FeTeSe (P2/m)

The starting structure is a calculated one from the Open Quantum Materials Database.

Structure relaxed by r2SCAN in the program VASP. Also run on that structure: the hybrid HSE06 (VASP) and RPA@r2SCAN (VASP). Relaxed separately: PBEsol (GPAW).

Computing times, on virtual CPUs of a shared Intel Xeon server
Method | k-points | One run
r2SCAN (VASP) | 7×9×6 | not given
r2SCAN (GPAW) | 7×9×6 | 1.7 min on 8 CPUs
PBEsol (GPAW) | 7×9×6 | 3 min on 2 CPUs
SCAN+rVV10 (VASP) | 7×9×6 | not given
LAK (VASP) | 7×9×6 | not given
HSE06 (VASP) | 6×8×6 | not given
HSEsol (VASP) | 4×5×3 | not given
RPA@r2SCAN (VASP) | n/a | not given
One run is the wall time to compute the 6-atom cell from scratch, at fixed geometry with those k-points, plus any analysis of its bands, orbitals and charges, which differs between methods. HSE06 (VASP) takes its exact exchange from every second k-point along each axis. The RPA's time for a cell covers about twenty starts of its program, on the primitive cell and several k-meshes, which count as one run.

The properties listed below are for a state with no moment on Fe. Spin-orbit coupling is left out of the properties listed below, though the crystal holds Te. The RPA's numerical error is about 5 meV per atom in a crystal with a clear gap and 15 in one without, or at times three times that, so it doesn't resolve smaller differences. Its formation energies count from magnetic elements whose own energies can be 0.1 to 0.2 eV per atom off. The density of states is a broadened average over interpolated bands, and can be 20% or more from the value at the Fermi level itself.

The crystal is monoclinic (P2/m). Its primitive cell in POSCAR format:
FeTeSe
1.0
5.0613 0 0.009
0 3.7413 0
-0.3156 0 6.0101
Fe Se Te
2 2 2
Direct
0 0 0
0.5 0.5 0.5
0.2742 0.5 0.1376
0.7258 0.5 0.8624
0.2264 0 0.6406
0.7736 0 0.3594

Property | Method and value
Band gap (eV) | r2SCAN gives 0.08, HSE06 gives 0.42, PBEsol gives 0.00
Formation energy (eV/atom) | r2SCAN gives −0.125, PBEsol gives −0.308, RPA@r2SCAN gives −0.257
Volume per atom (Å³) | r2SCAN gives 18.97, PBEsol gives 18.32
Density of states at E_F (states/eV per atom) | PBEsol gives 0.24

At 0 K, the machine-learned potential PET-OMat-S finds no imaginary vibration in a supercell of 48 atoms.